Relaxed structures: Zn6S5Te

In Zn6S5Te, one Zn atom in 12 (site 5 of 6) was replaced by Ga or In. All runs used one cell of 24 atoms, in which the atoms and the lattice relaxed.

Ga substituting for Zn (site 5 of 6) in Zn6S5Te (Cm), 1 in 12, spin-polarized, relaxed in PBE (GPAW):
24
Lattice="2.2793 -3.967 -6.4579 -2.2722 -3.962 6.4574 -10.3187 1.9914 -0.0109" pbc="T T T"
Zn -8.022 -1.978 -6.446
S -5.805 -1.979 -5.653
Zn -5.744 -1.975 -3.234
Zn 1.107 -1.998 -3.235
Zn -2.259 -3.944 -3.07
S -6.99 -3.873 -2.464
S -6.964 -0.068 -2.457
S 0 -3.95 -2.393
S -3.447 -1.978 -2.445
Zn -3.205 -5.95 -0.065
Zn -7.079 -3.957 -0.094
Zn -3.253 -1.98 -0.114
Zn -7.078 0.01 -0.091
Zn -0.011 -3.96 -0.002
S -8.103 -1.974 0.732
S -1.042 -5.949 0.831
Te -4.609 -3.968 0.795
S -1.084 -1.979 0.802
Te -4.618 0.001 0.795
Zn -1.206 -1.959 3.207
Ga -8.004 -1.965 3.257
Zn -4.493 -3.988 3.391
S -2.22 -3.973 4.079
S -5.566 -1.992 4.073

In substituting for Zn (site 5 of 6) in Zn6S5Te (Cm), 1 in 12, spin-polarized, relaxed in PBE (GPAW):
24
Lattice="2.2886 -3.9864 -6.4824 -2.2718 -3.9747 6.4811 -10.3991 2.012 -0.0311" pbc="T T T"
Zn -8.099 -1.981 -6.492
S -5.868 -1.983 -5.694
Zn -5.796 -1.974 -3.265
Zn 1.119 -2.012 -3.242
Zn -2.265 -3.938 -3.096
S -7.114 -3.808 -2.474
S -3.484 -1.988 -2.464
S -7.05 -0.108 -2.465
S -0.016 -3.95 -2.421
Zn -7.145 -3.965 -0.113
Zn -3.296 -1.989 -0.121
Zn -7.142 0.022 -0.109
Zn -3.201 -5.979 -0.023
Zn -0.04 -3.971 -0.027
S -8.194 -1.97 0.629
S -1.029 -5.974 0.849
Te -4.654 -3.992 0.785
S -1.113 -1.985 0.794
Te -4.671 0.001 0.787
Zn -1.242 -1.952 3.209
In -7.979 -1.934 3.275
Zn -4.475 -4.034 3.393
S -2.205 -3.997 4.091
S -5.428 -2.01 4.145
